Crystal record: GaAl5P5As (P3m1)

The starting structure is that of AlP (F-43m), with 1/6 of the P replaced by As and 1/6 of the Al replaced by Ga in one ordered arrangement.

HSE06: hybrid DFT (VASP), gave the structure
r2SCAN: meta-GGA DFT (VASP), relaxed for itself
PET-OMAD-S: machine-learned potential, relaxed for itself

Computing times, on virtual CPUs of a shared Intel Xeon server
Method | k-points | One run
HSE06 (VASP) | 4×4×1 | not given
r2SCAN (VASP) | 8×8×2 | not given
MS2 (GPAW) | 8×8×2 | 2.7 min on 2 CPUs
sX-LDA (VASP) | 4×4×1 | not given
PET-OMAD-S | n/a | under 1 s on 1 CPU
One run is the wall time to compute the 12-atom cell from scratch, at fixed geometry with those k-points, plus any analysis of its bands, orbitals and charges, which differs between methods. Semilocal runs correct the energies, forces and stresses of HSE06 (VASP) and sX-LDA (VASP) for a coarse k-mesh, and a single run's time leaves them out.

The formation energy's elemental references include orthorhombic P. The HSE06 k-mesh is coarse, which can put its gap about 0.05 eV off.

Property | HSE06 | r2SCAN | PET-OMAD-S
Band gap (eV) | 1.96 | 1.58 | n/a
Formation energy (eV/atom) | −0.674 | −0.687 | −0.515
Volume per atom (Å³) | 20.83 | 20.83 | 20.80
Bulk modulus (GPa) | n/a | n/a | 79
Harmonic-mean electron mass (m_e) | 0.324 | 0.333 | n/a
Harmonic-mean hole mass (m_e) | 0.38 | 0.39 | n/a

In HSE06 the gap is indirect; the valence edge is mainly As p and P p; the conduction edge is mainly Al p and P s.

At 0 K, PET-OMAD-S finds no imaginary vibration in a supercell of 48 atoms.

The crystal is trigonal (P3m1). Its primitive cell in extended XYZ format, in Å:
12
Lattice="1.9455 -3.3698 0 1.9455 3.3698 0 0 0 19.0603" pbc="T T T"
Al 1.946 1.123 3.22
Al 1.946 -1.123 6.367
Al 0 0 9.515
Al 1.946 1.123 12.663
Al 1.946 -1.123 15.81
P 1.946 1.123 0.854
P 1.946 -1.123 3.997
P 0 0 7.145
P 1.946 1.123 10.294
P 1.946 -1.123 13.441
Ga 0 0 0.076
As 0 0 16.684

Ga has 1 As at 2.45 and 3 P at 2.38 Å.